Relaxed structures: BeZn2SeTe2

In BeZn2SeTe2, every Be atom was replaced by Mg or Cd. Each began in the structure of BeZn2SeTe2, and the atoms and the lattice relaxed within its symmetry.

BeZn2SeTe2 (P3m1), relaxed in PBEsol+U (Quantum ESPRESSO):
{"group": "P3m1", "cell": {"a": 4.092, "c": 10.023}, "sites": [["Be", "1a", 0, 0, 0.1808], ["Se", "1a", 0, 0, 0.4014], ["Te", "1b", "1/3", "2/3", 0.741], ["Te", "1c", "2/3", "1/3", 0.1044], ["Zn", "1b", "1/3", "2/3", 0.4792], ["Zn", "1c", "2/3", "1/3", 0.8434]]}

BeZn2SeTe2 (P3m1), relaxed in TPSSh (VASP):
{"group": "P3m1", "cell": {"a": 4.11, "c": 10.081}, "sites": [["Be", "1a", 0, 0, 0.1809], ["Se", "1a", 0, 0, 0.4015], ["Te", "1b", "1/3", "2/3", 0.741], ["Te", "1c", "2/3", "1/3", 0.1035], ["Zn", "1b", "1/3", "2/3", 0.4799], ["Zn", "1c", "2/3", "1/3", 0.8432]]}

MgZn2SeTe2 (P3m1), relaxed in PBEsol (VASP):
{"group": "P3m1", "cell": {"a": 4.26, "c": 10.536}, "sites": [["Mg", "1a", 0, 0, 0.184], ["Se", "1a", 0, 0, 0.4279], ["Te", "1b", "1/3", "2/3", 0.7425], ["Te", "1c", "2/3", "1/3", 0.0751], ["Zn", "1b", "1/3", "2/3", 0.4936], ["Zn", "1c", "2/3", "1/3", 0.827]]}

MgZn2SeTe2 (P3m1), relaxed in TPSSh (VASP):
{"group": "P3m1", "cell": {"a": 4.288, "c": 10.594}, "sites": [["Mg", "1a", 0, 0, 0.1835], ["Se", "1a", 0, 0, 0.4261], ["Te", "1b", "1/3", "2/3", 0.7425], ["Te", "1c", "2/3", "1/3", 0.0767], ["Zn", "1b", "1/3", "2/3", 0.493], ["Zn", "1c", "2/3", "1/3", 0.8281]]}

MgZn2SeTe2 (P3m1), relaxed in HSE06 (VASP):
{"group": "P3m1", "cell": {"a": 4.3, "c": 10.614}, "sites": [["Mg", "1a", 0, 0, 0.1831], ["Se", "1a", 0, 0, 0.4254], ["Te", "1b", "1/3", "2/3", 0.7426], ["Te", "1c", "2/3", "1/3", 0.0777], ["Zn", "1b", "1/3", "2/3", 0.4929], ["Zn", "1c", "2/3", "1/3", 0.8283]]}

CdZn2SeTe2 (P3m1), relaxed in PBEsol (VASP):
{"group": "P3m1", "cell": {"a": 4.283, "c": 10.594}, "sites": [["Cd", "1a", 0, 0, 0.1841], ["Se", "1a", 0, 0, 0.4317], ["Te", "1b", "1/3", "2/3", 0.7426], ["Te", "1c", "2/3", "1/3", 0.0718], ["Zn", "1b", "1/3", "2/3", 0.4945], ["Zn", "1c", "2/3", "1/3", 0.8253]]}

CdZn2SeTe2 (P3m1), relaxed in PBEsol+U (Quantum ESPRESSO):
{"group": "P3m1", "cell": {"a": 4.294, "c": 10.608}, "sites": [["Cd", "1a", 0, 0, 0.1844], ["Se", "1a", 0, 0, 0.4312], ["Te", "1b", "1/3", "2/3", 0.7425], ["Te", "1c", "2/3", "1/3", 0.0726], ["Zn", "1b", "1/3", "2/3", 0.4938], ["Zn", "1c", "2/3", "1/3", 0.8255]]}

CdZn2SeTe2 (P3m1), relaxed in TPSSh (VASP):
{"group": "P3m1", "cell": {"a": 4.314, "c": 10.721}, "sites": [["Cd", "1a", 0, 0, 0.184], ["Se", "1a", 0, 0, 0.4311], ["Te", "1b", "1/3", "2/3", 0.7426], ["Te", "1c", "2/3", "1/3", 0.0713], ["Zn", "1b", "1/3", "2/3", 0.4955], ["Zn", "1c", "2/3", "1/3", 0.8255]]}
